Relaxed structures: SiC

A uniaxial stress strained SiC along [1-100]. Positive strain is tensile. The atoms and the rest of the lattice relaxed, so that the only stress is the imposed one.

SiC (R3m), +1.5% uniaxial strain along [1-100], relaxed in PBEsol (VASP):
{"group": "Cm", "cell": {"a": 5.416, "b": 3.071, "c": 17.7, "beta": 95.81}, "sites": [["C", "2a", 0.0356, 0, 0.1072], ["C", "2a", 0.1025, 0.5, 0.8218], ["C", "2a", 0.2246, 0, 0.6785], ["C", "2a", 0.2522, 0.5, 0.2499], ["C", "2a", 0.319, 0, 0.9644], ["C", "2a", 0.3468, 0.5, 0.5358], ["C", "2a", 0.4691, 0, 0.3932], ["Si", "2a", 0.0682, 0.5, 0.7142], ["Si", "2a", 0.1903, 0, 0.5712], ["Si", "2a", 0.2155, 0.5, 0.1426], ["Si", "2a", 0.2824, 0, 0.8571], ["Si", "2a", 0.3125, 0.5, 0.4285], ["Si", "2a", 0.4322, 0, 0.2856], ["Si", "2a", 0.499, 0.5, 0.9999]]}

SiC (R3m), +3% uniaxial strain along [1-100], relaxed in PBEsol (VASP):
{"group": "Cm", "cell": {"a": 5.496, "b": 3.063, "c": 17.677, "beta": 95.86}, "sites": [["C", "2a", 0.0355, 0, 0.1073], ["C", "2a", 0.0983, 0.5, 0.822], ["C", "2a", 0.2233, 0, 0.6786], ["C", "2a", 0.2542, 0.5, 0.25], ["C", "2a", 0.317, 0, 0.9645], ["C", "2a", 0.3482, 0.5, 0.5359], ["C", "2a", 0.4732, 0, 0.3933], ["Si", "2a", 0.0655, 0.5, 0.7141], ["Si", "2a", 0.1903, 0, 0.5711], ["Si", "2a", 0.2166, 0.5, 0.1425], ["Si", "2a", 0.2794, 0, 0.857], ["Si", "2a", 0.3152, 0.5, 0.4284], ["Si", "2a", 0.4353, 0, 0.2855], ["Si", "2a", 0.498, 0.5, 0.9998]]}

SiC (R3m), +4.5% uniaxial strain along [1-100], relaxed in PBEsol (VASP):
{"group": "Cm", "cell": {"a": 5.576, "b": 3.056, "c": 17.654, "beta": 95.92}, "sites": [["C", "2a", 0.0355, 0, 0.1074], ["C", "2a", 0.0948, 0.5, 0.8221], ["C", "2a", 0.2221, 0, 0.6787], ["C", "2a", 0.2559, 0.5, 0.2501], ["C", "2a", 0.3152, 0, 0.9646], ["C", "2a", 0.3494, 0.5, 0.536], ["C", "2a", 0.4768, 0, 0.3934], ["Si", "2a", 0.0632, 0.5, 0.714], ["Si", "2a", 0.1904, 0, 0.571], ["Si", "2a", 0.2174, 0.5, 0.1424], ["Si", "2a", 0.2768, 0, 0.8569], ["Si", "2a", 0.3175, 0.5, 0.4283], ["Si", "2a", 0.4378, 0, 0.2854], ["Si", "2a", 0.4971, 0.5, 0.9997]]}

SiC (R3m), +4.5% uniaxial strain along [1-100], other dimensions held, relaxed in PBEsol (VASP):
{"group": "Cm", "cell": {"a": 5.576, "b": 3.081, "c": 17.729, "beta": 96.02}, "sites": [["C", "2a", 0.0355, 0, 0.1074], ["C", "2a", 0.097, 0.5, 0.822], ["C", "2a", 0.2228, 0, 0.6787], ["C", "2a", 0.2549, 0.5, 0.2501], ["C", "2a", 0.3163, 0, 0.9646], ["C", "2a", 0.3486, 0.5, 0.536], ["C", "2a", 0.4746, 0, 0.3934], ["Si", "2a", 0.0648, 0.5, 0.714], ["Si", "2a", 0.1905, 0, 0.571], ["Si", "2a", 0.2168, 0.5, 0.1424], ["Si", "2a", 0.2784, 0, 0.8569], ["Si", "2a", 0.3162, 0.5, 0.4283], ["Si", "2a", 0.4362, 0, 0.2854], ["Si", "2a", 0.4976, 0.5, 0.9997]]}
